Relaxed structures from a DFT study of Pd on Ga's site in GaN (P63mc)

They can include metastable forms and reference structures, such as a clean host or a free molecule. Learned potentials proposed many of the starting structures, and made any amorphous part.

A periodic cell (Ga69N70Pd, charge +3), relaxed in r2SCAN:
140
Lattice="9.5516 5.5146 -5.1844 3.1839 11.0292 5.1844 11.1435 -2.7573 5.1844" pbc="T T T"
N 7.956 4.589 -3.232
N 11.144 4.591 -3.232
N 9.556 7.347 -3.244
Ga 6.352 3.665 -2.586
Ga 9.551 3.665 -2.582
Ga 7.904 6.401 -2.579
Ga 11.201 6.403 -2.583
N 7.964 6.436 -0.652
N 11.139 6.436 -0.655
N 9.552 9.183 -0.656
N 1.61 0.918 -0.639
N 6.368 3.678 -0.641
N 9.552 3.674 -0.639
N 12.74 3.676 -0.641
N 15.92 3.671 -0.645
N 14.327 6.434 -0.64
N 12.739 9.193 -0.637
N 11.142 11.946 -0.641
Ga 6.373 1.844 0.001
Ga 9.547 1.833 -0.015
Ga 12.739 1.837 -0.015
Ga 3.242 1.879 0.025
Ga 4.795 4.609 0.008
Ga 7.962 4.588 -0.001
Ga 11.143 4.59 -0.005
Ga 14.318 4.603 0.004
Ga 17.45 4.627 0.022
Ga 6.364 7.361 0
Ga 9.553 7.352 0.003
Ga 12.738 7.36 0.002
Ga 15.906 7.365 0.003
Ga 7.955 10.112 -0.006
Ga 11.15 10.108 0.002
Ga 14.334 10.114 0.005
Ga 12.738 12.847 0.003
N 6.368 1.841 1.95
N 1.599 4.601 1.949
N 7.958 4.599 1.945
N 11.142 4.601 1.943
N 6.368 7.354 1.947
N 9.551 7.354 1.944
N 12.732 7.352 1.948
N 19.101 7.355 1.947
N 7.96 10.109 1.942
N 11.139 10.11 1.947
N 17.512 10.111 1.949
N 15.92 12.869 1.95
N 4.777 -0.916 1.952
N 3.192 1.845 1.953
N 9.547 1.843 1.952
N 12.74 1.844 1.951
N 15.918 1.839 1.951
N 4.776 4.598 1.953
N 14.326 4.596 1.952
N 17.506 4.598 1.952
N 15.92 7.352 1.952
N 14.327 10.111 1.957
N 9.548 12.867 1.952
N 12.733 12.869 1.952
Ga 11.144 0.935 2.515
Ga 4.791 0.915 2.6
Ga 7.953 0.923 2.581
Ga 14.331 0.924 2.583
Ga 3.196 3.686 2.609
Ga 6.368 3.681 2.592
Ga 9.55 3.69 2.579
Ga 12.731 3.688 2.58
Ga 15.903 3.672 2.598
Ga 4.778 6.436 2.593
Ga 7.961 6.438 2.587
Ga 11.141 6.438 2.588
Ga 14.324 6.437 2.586
Ga 17.502 6.441 2.602
Ga 20.698 6.496 2.599
Ga 6.375 9.188 2.581
Ga 9.55 9.191 2.588
Ga 12.733 9.191 2.585
Ga 15.92 9.193 2.588
Ga 19.1 9.208 2.591
Ga 7.962 11.94 2.582
Ga 11.141 11.945 2.586
Ga 14.328 11.949 2.587
Ga 17.512 11.949 2.584
Ga 15.934 14.695 2.593
N 9.509 -1.871 4.531
N 7.961 0.918 4.539
N 14.333 0.925 4.541
N 11.155 0.961 4.524
N 6.371 3.676 4.542
N 9.559 3.679 4.534
N 12.732 3.679 4.536
N 15.921 3.679 4.543
N 4.777 6.435 4.543
N 7.963 6.437 4.538
N 11.142 6.433 4.541
N 14.324 6.431 4.542
N 17.51 6.437 4.543
N 3.182 9.189 4.541
N 6.369 9.2 4.538
N 9.547 9.192 4.541
N 12.732 9.19 4.544
N 15.919 9.191 4.547
N 19.104 9.194 4.541
N 7.951 11.945 4.538
N 11.136 11.947 4.542
N 14.328 11.948 4.546
N 17.515 11.949 4.542
N 20.69 11.948 4.539
Pd 11.126 -0.915 5.144
Ga 9.497 1.877 5.2
Ga 12.796 1.876 5.203
Ga 7.951 4.606 5.183
Ga 11.143 4.606 5.185
Ga 14.337 4.602 5.187
Ga 6.37 7.343 5.183
Ga 12.732 7.349 5.168
Ga 9.55 7.354 5.18
Ga 15.915 7.352 5.173
Ga 4.776 10.04 5.207
Ga 7.965 10.107 5.187
Ga 11.137 10.11 5.167
Ga 14.324 10.109 5.156
Ga 17.512 10.112 5.171
Ga 20.695 10.098 5.188
Ga 22.283 12.792 5.207
Ga 19.097 12.864 5.187
N 11.144 4.597 7.134
N 14.328 4.597 7.135
N 12.733 7.346 7.135
N 9.55 7.354 7.133
N 15.917 7.351 7.14
N 11.137 10.114 7.136
N 14.322 10.111 7.141
N 17.512 10.114 7.139
Ga 12.717 9.181 7.701
Ga 15.925 9.188 7.703
Ga 12.737 3.694 7.782
Ga 11.132 6.433 7.767
Ga 14.326 6.428 7.767
Ga 9.545 9.184 7.767

A periodic cell (Ga69N70Pd, charge -2, atomic moments summing to 0.9 μB), relaxed in r2SCAN:
140
Lattice="9.5516 5.5146 -5.1844 3.1839 11.0292 5.1844 11.1435 -2.7573 5.1844" pbc="T T T"
N 7.944 4.577 -3.221
N 11.156 4.583 -3.219
N 9.564 7.398 -2.77
Ga 6.361 3.67 -2.59
Ga 9.551 3.691 -2.595
Ga 7.957 6.425 -2.579
Ga 11.157 6.423 -2.565
N 1.722 0.839 -0.742
N 6.36 3.67 -0.634
N 9.549 3.68 -0.637
N 12.737 3.671 -0.644
N 15.903 3.682 -0.646
N 7.92 6.41 -0.597
N 11.187 6.406 -0.586
N 14.336 6.435 -0.638
N 12.73 9.189 -0.634
N 9.547 9.252 -0.573
N 11.148 11.956 -0.637
Ga 9.551 7.358 -0.09
Ga 3.152 1.836 -0.014
Ga 6.369 1.837 0.005
Ga 9.554 1.841 -0.005
Ga 12.743 1.839 -0.006
Ga 4.766 4.596 -0.002
Ga 7.951 4.588 0.012
Ga 11.149 4.582 0.015
Ga 14.325 4.592 -0.004
Ga 17.541 4.589 -0.025
Ga 6.36 7.353 0.012
Ga 12.745 7.35 0.011
Ga 15.933 7.351 -0.006
Ga 7.946 10.127 0.02
Ga 11.147 10.125 0.016
Ga 14.323 10.107 -0.006
Ga 12.739 12.876 -0.005
N 4.777 -0.917 1.948
N 9.543 1.84 1.931
N 12.745 1.842 1.93
N 15.921 1.842 1.949
N 14.324 4.598 1.949
N 17.508 4.595 1.943
N 9.551 7.357 1.917
N 15.926 7.355 1.948
N 14.328 10.112 1.946
N 17.507 10.121 1.948
N 12.738 12.872 1.95
N 15.924 12.862 1.949
N 3.191 1.838 1.953
N 6.37 1.843 1.957
N 1.598 4.618 1.96
N 4.773 4.597 1.955
N 7.96 4.593 1.965
N 11.143 4.583 1.966
N 6.362 7.359 1.965
N 12.742 7.357 1.963
N 19.098 7.374 1.957
N 7.942 10.118 1.97
N 11.15 10.117 1.968
N 9.547 12.859 1.952
Ga 4.776 0.922 2.589
Ga 7.968 0.918 2.588
Ga 11.144 0.92 2.623
Ga 14.323 0.924 2.589
Ga 3.169 3.674 2.588
Ga 6.366 3.679 2.594
Ga 9.551 3.662 2.608
Ga 12.737 3.666 2.604
Ga 15.923 3.682 2.585
Ga 4.775 6.435 2.595
Ga 7.969 6.442 2.578
Ga 11.133 6.434 2.57
Ga 14.335 6.433 2.585
Ga 17.528 6.428 2.584
Ga 20.696 6.49 2.635
Ga 6.349 9.201 2.61
Ga 9.543 9.187 2.572
Ga 12.739 9.194 2.592
Ga 15.922 9.194 2.584
Ga 19.102 9.2 2.583
Ga 7.946 11.956 2.603
Ga 11.144 11.957 2.591
Ga 14.329 11.952 2.585
Ga 17.518 11.956 2.586
Ga 15.923 14.704 2.588
N 9.408 -1.932 4.416
N 7.961 0.926 4.538
N 14.328 0.928 4.542
N 11.145 1.085 4.485
N 6.364 3.68 4.547
N 15.916 3.681 4.543
N 4.778 6.427 4.549
N 7.96 6.442 4.538
N 11.139 6.438 4.526
N 14.337 6.442 4.529
N 17.515 6.431 4.542
N 3.185 9.175 4.53
N 9.544 9.193 4.529
N 12.736 9.194 4.536
N 15.924 9.197 4.531
N 19.098 9.195 4.537
N 20.693 11.928 4.544
N 11.148 11.956 4.536
N 14.331 11.955 4.53
N 17.519 11.956 4.532
N 9.53 3.703 4.553
N 12.758 3.709 4.551
N 6.362 9.174 4.557
N 7.976 11.956 4.551
Ga 9.582 1.828 5.175
Ga 12.705 1.833 5.175
Ga 7.957 4.608 5.178
Ga 11.143 4.592 5.172
Ga 14.332 4.608 5.184
Ga 12.736 7.348 5.158
Ga 6.37 7.356 5.18
Ga 9.554 7.359 5.174
Ga 15.923 7.356 5.169
Ga 4.75 10.144 5.185
Ga 7.944 10.116 5.174
Ga 11.135 10.116 5.161
Ga 14.329 10.118 5.176
Ga 17.517 10.123 5.171
Ga 20.69 10.11 5.182
Ga 19.118 12.874 5.176
Ga 22.307 12.893 5.181
Pd 11.103 -1.163 5.497
N 11.144 4.603 7.132
N 14.336 4.601 7.136
N 12.739 7.338 7.095
N 15.915 7.346 7.105
N 9.557 7.358 7.129
N 11.13 10.123 7.098
N 14.327 10.119 7.107
N 17.52 10.125 7.11
Ga 12.735 9.191 7.735
Ga 12.74 3.689 7.774
Ga 11.156 6.443 7.778
Ga 14.328 6.444 7.767
Ga 9.56 9.2 7.772
Ga 15.915 9.198 7.757

A periodic cell (Ga69N70Pd, atomic moments summing to 2.5 μB), relaxed in r2SCAN:
140
Lattice="9.5516 5.5146 -5.1844 3.1839 11.0292 5.1844 11.1435 -2.7573 5.1844" pbc="T T T"
N 7.955 4.592 -3.229
N 11.144 4.593 -3.23
N 9.551 7.353 -3.085
Ga 6.363 3.673 -2.589
Ga 9.55 3.679 -2.591
Ga 7.942 6.424 -2.574
Ga 11.161 6.424 -2.573
N 1.714 0.851 -0.687
N 6.366 3.673 -0.636
N 9.548 3.677 -0.64
N 12.73 3.675 -0.642
N 15.897 3.673 -0.638
N 7.95 6.428 -0.622
N 11.152 6.426 -0.621
N 14.327 6.433 -0.633
N 9.55 9.2 -0.621
N 12.733 9.189 -0.632
N 11.143 11.947 -0.634
Ga 3.21 1.844 0.008
Ga 6.377 1.838 0.006
Ga 9.55 1.838 -0.008
Ga 12.739 1.839 -0.009
Ga 4.778 4.597 0.005
Ga 7.956 4.591 0.005
Ga 11.14 4.589 0.004
Ga 14.315 4.595 0.003
Ga 17.484 4.599 0.005
Ga 6.362 7.352 0.005
Ga 9.551 7.352 -0.008
Ga 12.736 7.352 0.009
Ga 15.918 7.354 0.003
Ga 7.953 10.11 0.005
Ga 11.144 10.111 0.009
Ga 14.325 10.108 0.004
Ga 12.736 12.865 0.003
N 9.544 1.842 1.941
N 12.744 1.843 1.941
N 9.551 7.353 1.949
N 4.774 -0.918 1.954
N 3.188 1.839 1.959
N 6.368 1.84 1.958
N 15.919 1.839 1.955
N 1.594 4.6 1.959
N 4.773 4.595 1.957
N 7.956 4.595 1.955
N 11.141 4.592 1.956
N 14.325 4.597 1.954
N 17.506 4.594 1.956
N 6.365 7.351 1.956
N 12.736 7.353 1.96
N 15.92 7.354 1.955
N 19.101 7.355 1.954
N 7.955 10.111 1.956
N 11.143 10.111 1.96
N 14.326 10.11 1.956
N 17.51 10.112 1.953
N 9.55 12.865 1.954
N 12.736 12.869 1.955
N 15.92 12.866 1.953
Ga 4.779 0.918 2.599
Ga 7.96 0.919 2.591
Ga 11.145 0.934 2.567
Ga 14.326 0.919 2.59
Ga 3.182 3.676 2.6
Ga 6.366 3.677 2.597
Ga 9.548 3.677 2.593
Ga 12.735 3.677 2.595
Ga 15.913 3.676 2.596
Ga 4.775 6.433 2.597
Ga 7.96 6.435 2.59
Ga 11.14 6.433 2.59
Ga 14.328 6.434 2.593
Ga 17.512 6.432 2.594
Ga 20.695 6.454 2.612
Ga 6.365 9.189 2.593
Ga 9.548 9.189 2.59
Ga 12.735 9.191 2.596
Ga 15.919 9.192 2.593
Ga 19.103 9.193 2.59
Ga 7.959 11.948 2.596
Ga 14.327 11.948 2.593
Ga 11.143 11.95 2.593
Ga 17.514 11.95 2.59
Ga 15.921 14.704 2.591
N 9.427 -1.911 4.494
N 7.957 0.919 4.546
N 14.331 0.92 4.546
N 11.146 1.06 4.495
N 6.365 3.677 4.549
N 9.543 3.692 4.545
N 12.745 3.694 4.547
N 15.917 3.676 4.548
N 4.776 6.43 4.549
N 7.962 6.434 4.544
N 11.142 6.433 4.543
N 14.33 6.435 4.542
N 17.511 6.43 4.545
N 3.183 9.188 4.546
N 6.377 9.175 4.546
N 9.551 9.188 4.543
N 12.734 9.19 4.548
N 15.919 9.191 4.546
N 19.101 9.185 4.542
N 7.98 11.947 4.548
N 11.147 11.948 4.542
N 14.329 11.947 4.545
N 17.512 11.947 4.54
N 20.682 11.93 4.546
Pd 11.14 -0.92 5.186
Ga 9.536 1.857 5.188
Ga 12.754 1.859 5.192
Ga 7.954 4.603 5.185
Ga 11.143 4.597 5.184
Ga 14.332 4.604 5.19
Ga 6.371 7.345 5.185
Ga 12.734 7.348 5.177
Ga 9.553 7.353 5.184
Ga 15.919 7.351 5.177
Ga 4.784 10.087 5.189
Ga 7.961 10.109 5.185
Ga 11.138 10.111 5.177
Ga 14.326 10.109 5.181
Ga 17.515 10.112 5.176
Ga 20.689 10.1 5.188
Ga 22.276 12.842 5.19
Ga 19.1 12.865 5.186
N 11.143 4.594 7.137
N 14.328 4.596 7.143
N 12.734 7.343 7.126
N 15.918 7.345 7.126
N 9.553 7.354 7.137
N 11.133 10.115 7.126
N 14.327 10.11 7.142
N 17.519 10.115 7.126
Ga 12.722 9.184 7.749
Ga 12.736 3.68 7.783
Ga 11.142 6.431 7.778
Ga 14.327 6.435 7.776
Ga 9.548 9.192 7.779
Ga 15.931 9.185 7.752

A periodic cell (Ga69N70Pd, charge +2, atomic moments summing to 0.8 μB), relaxed in r2SCAN:
140
Lattice="9.5516 5.5146 -5.1844 3.1839 11.0292 5.1844 11.1435 -2.7573 5.1844" pbc="T T T"
N 7.963 4.595 -3.232
N 11.148 4.587 -3.231
N 9.553 7.373 -3.233
Ga 6.361 3.669 -2.587
Ga 9.555 3.667 -2.584
Ga 7.918 6.416 -2.588
Ga 11.188 6.409 -2.599
N 1.675 0.835 -0.666
N 7.964 6.435 -0.654
N 11.136 6.435 -0.659
N 9.55 9.187 -0.65
N 6.369 3.674 -0.64
N 9.553 3.672 -0.639
N 12.74 3.674 -0.639
N 15.924 3.673 -0.64
N 14.325 6.432 -0.639
N 12.737 9.19 -0.638
N 11.145 11.945 -0.638
Ga 6.379 1.838 0.003
Ga 9.551 1.833 -0.009
Ga 12.74 1.837 -0.008
Ga 3.235 1.851 0.013
Ga 4.786 4.596 0.005
Ga 7.961 4.589 -0.004
Ga 11.144 4.591 -0.006
Ga 14.322 4.599 0.004
Ga 17.47 4.626 0.019
Ga 6.365 7.355 -0.002
Ga 9.551 7.353 0.001
Ga 12.734 7.356 0
Ga 15.904 7.362 0.004
Ga 7.956 10.113 -0.002
Ga 11.148 10.107 0.003
Ga 14.33 10.109 0.004
Ga 12.741 12.847 0.004
N 7.958 4.597 1.944
N 11.143 4.599 1.944
N 6.37 7.346 1.945
N 9.553 7.352 1.944
N 12.733 7.351 1.949
N 7.963 10.107 1.947
N 4.78 -0.92 1.953
N 3.192 1.839 1.95
N 6.371 1.838 1.953
N 9.549 1.843 1.954
N 12.738 1.84 1.957
N 15.919 1.837 1.955
N 1.597 4.602 1.955
N 4.774 4.592 1.953
N 14.327 4.594 1.953
N 17.506 4.6 1.954
N 15.917 7.353 1.954
N 19.092 7.367 1.958
N 11.143 10.108 1.951
N 14.328 10.11 1.957
N 17.51 10.114 1.953
N 9.555 12.868 1.954
N 12.737 12.867 1.955
N 15.923 12.866 1.952
Ga 11.142 0.935 2.546
Ga 4.789 0.913 2.597
Ga 7.957 0.924 2.588
Ga 14.329 0.918 2.587
Ga 3.191 3.679 2.604
Ga 6.369 3.678 2.593
Ga 9.55 3.689 2.584
Ga 12.732 3.684 2.584
Ga 15.907 3.672 2.597
Ga 4.78 6.43 2.593
Ga 7.963 6.433 2.587
Ga 11.143 6.436 2.59
Ga 14.324 6.434 2.588
Ga 17.502 6.441 2.602
Ga 20.69 6.495 2.598
Ga 6.378 9.18 2.584
Ga 9.553 9.188 2.59
Ga 12.736 9.19 2.589
Ga 15.919 9.193 2.592
Ga 19.1 9.212 2.598
Ga 7.968 11.941 2.586
Ga 11.146 11.944 2.591
Ga 14.331 11.947 2.591
Ga 17.514 11.95 2.59
Ga 15.934 14.695 2.595
N 9.513 -1.863 4.535
N 7.956 0.924 4.545
N 14.324 0.913 4.544
N 11.113 1.007 4.548
N 6.369 3.676 4.544
N 9.55 3.694 4.538
N 12.731 3.678 4.54
N 15.92 3.671 4.544
N 4.78 6.429 4.544
N 7.968 6.433 4.539
N 11.148 6.434 4.543
N 14.327 6.427 4.541
N 17.512 6.433 4.544
N 3.192 9.179 4.543
N 6.387 9.172 4.538
N 9.558 9.188 4.544
N 12.739 9.188 4.549
N 19.108 9.196 4.546
N 7.97 11.939 4.54
N 11.146 11.944 4.545
N 14.332 11.945 4.549
N 17.518 11.95 4.546
N 20.7 11.954 4.544
N 15.922 9.19 4.55
Pd 11.156 -0.907 5.136
Ga 9.493 1.891 5.208
Ga 12.779 1.868 5.205
Ga 7.95 4.607 5.184
Ga 11.141 4.605 5.187
Ga 14.335 4.596 5.187
Ga 6.377 7.335 5.183
Ga 12.738 7.348 5.173
Ga 15.918 7.347 5.173
Ga 9.555 7.352 5.183
Ga 4.798 10.032 5.2
Ga 7.97 10.1 5.185
Ga 11.144 10.108 5.175
Ga 14.329 10.109 5.17
Ga 17.515 10.112 5.176
Ga 20.7 10.103 5.19
Ga 22.302 12.811 5.202
Ga 19.102 12.866 5.19
N 11.146 4.598 7.138
N 14.33 4.593 7.136
N 12.739 7.347 7.138
N 15.922 7.338 7.13
N 9.555 7.353 7.137
N 11.145 10.112 7.14
N 17.518 10.11 7.137
N 14.335 10.11 7.154
Ga 12.73 9.183 7.718
Ga 15.94 9.17 7.723
Ga 12.739 3.69 7.784
Ga 11.14 6.434 7.772
Ga 14.333 6.425 7.771
Ga 9.551 9.186 7.773

A periodic cell (Ga35N36Pd, charge +3), relaxed in HSE06:
72
Lattice="9.5516 0 0 4.7758 8.2719 0 0 0 10.3689" pbc="T T T"
Ga 3.235 1.904 0.049
Ga 6.294 1.897 0.044
Ga 4.777 4.607 0.018
Ga 7.892 4.634 0.035
Ga 11.208 4.622 0.041
Ga 6.357 7.288 0.04
Ga 12.735 7.279 0.044
Ga 9.539 7.356 0.027
N 9.544 1.832 1.898
N 3.181 1.848 1.966
N 6.349 1.847 1.962
N 4.767 4.6 1.962
N 7.945 4.6 1.957
N 11.142 4.598 1.96
N 6.359 7.348 1.961
N 12.726 7.345 1.963
N 9.542 7.355 1.964
Ga 1.651 0.881 2.612
Ga 4.766 0.91 2.62
Ga 7.877 0.879 2.614
Ga 3.185 3.687 2.626
Ga 6.35 3.687 2.622
Ga 9.541 3.755 2.61
Ga 4.768 6.427 2.624
Ga 7.959 6.44 2.618
Ga 11.123 6.439 2.619
N 1.581 0.928 4.54
N 7.956 0.927 4.539
N 9.544 3.678 4.537
N 4.768 0.926 4.559
N 3.182 3.686 4.563
N 6.361 3.686 4.561
N 4.772 6.439 4.562
N 7.953 6.441 4.558
N 11.137 6.44 4.558
Ga 9.543 1.844 5.158
Ga 3.185 1.853 5.181
Ga 6.351 1.854 5.18
Ga 4.771 4.603 5.2
Ga 7.944 4.606 5.183
Ga 11.147 4.604 5.181
Ga 6.36 7.349 5.184
Ga 12.731 7.346 5.18
Ga 9.544 7.359 5.191
N 3.171 1.844 7.148
N 6.352 1.843 7.146
N 9.535 1.837 7.132
N 11.133 4.597 7.146
N 9.54 7.356 7.145
N 12.723 7.351 7.145
N 4.766 4.6 7.152
N 7.948 4.599 7.151
N 6.356 7.358 7.153
Ga 1.584 0.925 7.686
Ga 7.936 0.915 7.681
Ga 9.542 3.682 7.684
Ga 4.763 0.915 7.757
Ga 3.179 3.685 7.771
Ga 6.352 3.683 7.77
Ga 4.764 6.433 7.771
Ga 7.956 6.441 7.766
Ga 11.124 6.439 7.758
N 4.761 0.918 9.729
N 7.935 0.923 9.738
N 1.577 0.954 9.745
N 3.188 3.691 9.733
N 6.364 3.686 9.732
N 9.558 3.666 9.727
N 4.771 6.445 9.735
N 7.958 6.445 9.729
N 11.127 6.439 9.729
Pd 9.522 1.832 10.332

A periodic cell (Ga35N36Pd, charge +2, net moment 1 μB), relaxed in HSE06:
72
Lattice="9.5516 0 0 4.7758 8.2719 0 0 0 10.3689" pbc="T T T"
Ga 3.235 1.86 0.02
Ga 6.351 1.877 0.025
Ga 4.785 4.587 0
Ga 7.92 4.634 0.028
Ga 11.201 4.618 0.027
Ga 6.387 7.283 0.02
Ga 12.769 7.299 0.025
Ga 9.565 7.35 0.01
N 3.2 1.839 1.95
N 9.568 1.858 1.915
N 4.784 4.591 1.946
N 6.38 1.842 1.953
N 7.96 4.603 1.959
N 11.161 4.6 1.956
N 6.378 7.342 1.953
N 9.566 7.353 1.953
N 12.754 7.351 1.955
Ga 1.649 0.888 2.588
Ga 4.79 0.912 2.602
Ga 7.931 0.897 2.599
Ga 3.201 3.678 2.606
Ga 6.37 3.682 2.607
Ga 9.558 3.736 2.596
Ga 4.789 6.419 2.605
Ga 7.978 6.44 2.607
Ga 11.153 6.439 2.605
N 1.602 0.922 4.529
N 4.794 0.92 4.545
N 7.984 0.924 4.537
N 3.199 3.677 4.548
N 6.384 3.679 4.549
N 9.567 3.676 4.536
N 4.793 6.431 4.546
N 7.98 6.438 4.548
N 11.162 6.437 4.548
Ga 3.206 1.843 5.171
Ga 6.379 1.846 5.176
Ga 9.571 1.843 5.17
Ga 4.79 4.594 5.185
Ga 7.968 4.602 5.178
Ga 11.166 4.599 5.177
Ga 6.382 7.343 5.172
Ga 12.756 7.344 5.175
Ga 9.569 7.356 5.186
N 3.196 1.832 7.132
N 6.381 1.835 7.139
N 9.568 1.836 7.149
N 4.783 4.586 7.137
N 7.966 4.592 7.137
N 11.154 4.591 7.139
N 6.378 7.338 7.128
N 9.564 7.348 7.139
N 12.751 7.345 7.136
Ga 1.619 0.897 7.711
Ga 7.967 0.908 7.704
Ga 9.559 3.69 7.723
Ga 4.789 0.911 7.756
Ga 3.196 3.671 7.764
Ga 6.374 3.676 7.766
Ga 4.79 6.419 7.763
Ga 7.976 6.432 7.764
Ga 11.152 6.432 7.758
N 1.66 0.845 9.709
N 4.801 0.915 9.722
N 7.96 0.903 9.724
N 3.189 3.669 9.724
N 6.383 3.679 9.725
N 9.538 3.751 9.736
N 4.793 6.424 9.724
N 7.985 6.437 9.721
N 11.161 6.441 9.724
Pd 9.579 1.847 10.311

A periodic cell (Ga35N36Pd, charge +1, net moment 2 μB), relaxed in HSE06:
72
Lattice="9.5516 0 0 4.7758 8.2719 0 0 0 10.3689" pbc="T T T"
Ga 3.204 1.851 0.015
Ga 6.358 1.873 0.017
Ga 4.772 4.589 0.004
Ga 7.932 4.625 0.017
Ga 11.165 4.609 0.015
Ga 6.377 7.308 0.018
Ga 12.759 7.318 0.017
Ga 9.557 7.353 0.007
N 3.188 1.833 1.953
N 6.378 1.838 1.954
N 4.775 4.59 1.953
N 7.958 4.599 1.958
N 11.146 4.598 1.954
N 6.372 7.345 1.958
N 9.557 7.353 1.953
N 12.744 7.355 1.954
N 9.565 1.845 2.066
Ga 1.622 0.897 2.614
Ga 4.782 0.915 2.595
Ga 7.942 0.904 2.622
Ga 3.186 3.674 2.598
Ga 6.368 3.68 2.6
Ga 9.551 3.711 2.614
Ga 4.781 6.426 2.6
Ga 7.968 6.436 2.6
Ga 11.146 6.437 2.596
N 4.787 0.922 4.543
N 3.191 3.679 4.545
N 6.373 3.68 4.546
N 4.784 6.433 4.546
N 7.972 6.439 4.545
N 11.154 6.439 4.543
N 1.608 0.916 4.558
N 7.964 0.919 4.563
N 9.559 3.691 4.558
Ga 3.199 1.843 5.179
Ga 6.369 1.847 5.182
Ga 9.564 1.845 5.162
Ga 4.781 4.596 5.185
Ga 7.959 4.605 5.18
Ga 11.157 4.604 5.18
Ga 6.377 7.345 5.179
Ga 12.745 7.346 5.182
Ga 9.562 7.356 5.181
N 3.191 1.836 7.134
N 6.368 1.84 7.138
N 9.56 1.841 7.129
N 4.773 4.59 7.141
N 7.952 4.598 7.131
N 11.15 4.598 7.134
N 6.369 7.34 7.13
N 12.741 7.346 7.137
N 9.555 7.351 7.138
Ga 1.601 0.906 7.719
Ga 7.966 0.918 7.706
Ga 9.549 3.688 7.725
Ga 4.779 0.916 7.762
Ga 3.183 3.673 7.77
Ga 6.367 3.68 7.77
Ga 4.781 6.426 7.769
Ga 7.963 6.433 7.77
Ga 11.145 6.433 7.764
N 1.637 0.853 9.69
N 4.792 0.921 9.727
N 7.96 0.909 9.69
N 3.178 3.671 9.73
N 6.37 3.684 9.729
N 9.525 3.763 9.687
N 4.784 6.426 9.729
N 7.972 6.442 9.726
N 11.155 6.445 9.727
Pd 9.553 1.833 10.35

A periodic cell (Ga35N36Pd, net moment 3 μB), relaxed in HSE06:
72
Lattice="9.5516 0 0 4.7758 8.2719 0 0 0 10.3689" pbc="T T T"
Ga 3.2 1.848 0.005
Ga 6.361 1.847 0.005
Ga 7.96 4.609 0.003
Ga 11.161 4.602 0.005
Ga 6.381 7.343 0.003
Ga 12.74 7.339 0.004
N 4.78 4.594 1.95
N 3.188 1.838 1.955
N 6.369 1.837 1.955
N 7.963 4.595 1.956
N 11.148 4.594 1.956
N 12.738 7.349 1.954
N 6.372 7.351 1.955
N 9.555 7.352 1.95
N 9.554 1.836 2.088
Ga 1.609 0.91 2.609
Ga 4.779 0.917 2.592
Ga 7.948 0.909 2.609
Ga 3.189 3.676 2.593
Ga 6.371 3.676 2.592
Ga 9.555 3.691 2.61
Ga 4.78 6.433 2.591
Ga 7.965 6.433 2.591
Ga 11.145 6.432 2.591
N 4.784 0.919 4.543
N 3.194 3.681 4.543
N 6.375 3.681 4.542
N 4.785 6.435 4.541
N 7.97 6.438 4.542
N 11.149 6.438 4.542
N 1.609 0.916 4.561
N 7.957 0.916 4.56
N 9.56 3.69 4.562
Ga 3.198 1.844 5.182
Ga 6.369 1.844 5.182
Ga 9.558 1.84 5.17
Ga 4.785 4.599 5.184
Ga 7.963 4.603 5.184
Ga 11.157 4.603 5.183
Ga 6.377 7.349 5.183
Ga 12.743 7.348 5.181
Ga 9.56 7.356 5.188
N 3.195 1.843 7.128
N 6.361 1.843 7.128
N 9.553 1.836 7.134
N 4.779 4.594 7.138
N 7.955 4.597 7.131
N 11.156 4.597 7.129
N 6.371 7.342 7.13
N 12.739 7.34 7.127
N 9.555 7.352 7.142
Ga 1.605 0.914 7.746
Ga 7.951 0.91 7.741
Ga 9.556 3.685 7.747
Ga 4.778 0.92 7.779
Ga 3.188 3.676 7.776
Ga 6.37 3.675 7.775
Ga 4.779 6.432 7.774
Ga 7.962 6.432 7.781
Ga 11.148 6.43 7.779
N 1.705 0.863 9.678
N 4.781 0.923 9.733
N 7.854 0.856 9.675
N 3.196 3.682 9.732
N 6.377 3.68 9.731
N 9.561 3.8 9.678
N 4.785 6.438 9.73
N 7.967 6.436 9.731
N 11.151 6.432 9.732
Pd 9.55 1.835 10.368
Ga 4.786 4.601 10.366
Ga 9.557 7.354 10.364

A periodic cell (Ga35N36Pd, charge -1, net moment 2 μB), relaxed in HSE06:
72
Lattice="9.5516 0 0 4.7758 8.2719 0 0 0 10.3689" pbc="T T T"
Pd 9.583 1.802 0.137
N 3.181 1.839 1.944
N 6.365 1.839 1.948
N 4.777 4.598 1.949
N 6.367 7.364 1.944
N 9.553 7.355 1.945
N 12.736 7.36 1.947
N 7.959 4.605 1.953
N 11.145 4.602 1.951
N 9.538 1.863 2.293
Ga 1.596 0.924 2.62
Ga 4.774 0.923 2.576
Ga 7.943 0.919 2.627
Ga 3.181 3.677 2.581
Ga 6.374 3.677 2.583
Ga 9.55 3.709 2.633
Ga 4.777 6.442 2.578
Ga 7.956 6.441 2.58
Ga 11.147 6.438 2.581
N 4.782 0.922 4.531
N 3.192 3.684 4.535
N 6.375 3.682 4.538
N 4.782 6.437 4.532
N 7.968 6.44 4.534
N 11.148 6.44 4.536
N 1.628 0.908 4.578
N 7.932 0.904 4.583
N 9.559 3.727 4.588
Ga 9.555 1.848 5.12
Ga 3.202 1.846 5.183
Ga 6.362 1.845 5.19
Ga 4.783 4.6 5.178
Ga 7.96 4.61 5.196
Ga 11.157 4.61 5.194
Ga 6.377 7.348 5.183
Ga 12.739 7.346 5.188
Ga 9.558 7.358 5.18
N 3.203 1.846 7.12
N 6.359 1.843 7.129
N 9.555 1.832 7.086
N 4.78 4.592 7.132
N 7.954 4.596 7.136
N 11.159 4.597 7.135
N 6.37 7.329 7.119
N 12.739 7.332 7.127
N 9.555 7.35 7.136
Ga 1.595 0.915 7.73
Ga 7.97 0.917 7.742
Ga 4.779 0.92 7.785
Ga 3.189 3.674 7.777
Ga 6.372 3.673 7.779
Ga 9.557 3.657 7.759
Ga 4.78 6.43 7.775
Ga 7.961 6.429 7.787
Ga 11.149 6.428 7.787
N 1.713 0.849 9.617
N 7.876 0.86 9.643
N 4.788 0.924 9.734
N 3.197 3.677 9.731
N 6.377 3.676 9.732
N 9.563 3.768 9.666
N 4.785 6.429 9.728
N 7.97 6.424 9.733
N 11.154 6.427 9.736
Ga 3.175 1.829 10.348
Ga 6.381 7.364 10.346
Ga 6.396 1.831 10.355
Ga 4.786 4.594 10.363
Ga 7.985 4.583 10.361
Ga 11.139 4.583 10.36
Ga 9.559 7.353 10.355
Ga 12.744 7.364 10.353
